Relaxed structures: TaVN2

In TaVN2, every V atom was replaced by Ti or Cr. Each began in the structure of TaVN2, and the atoms and the lattice relaxed within its symmetry.

TaTiN2 (Imm2), held on the lattice of TaVN2, relaxed in PBE (ABINIT):
{"group": "Imm2", "cell": {"a": 2.875, "b": 5.551, "c": 4.94}, "sites": [["N", "4d", 0, 0.2507, 0.3336], ["Ta", "2a", 0, 0, 0.0014], ["Ti", "2b", 0, 0.5, 0.9981]]}
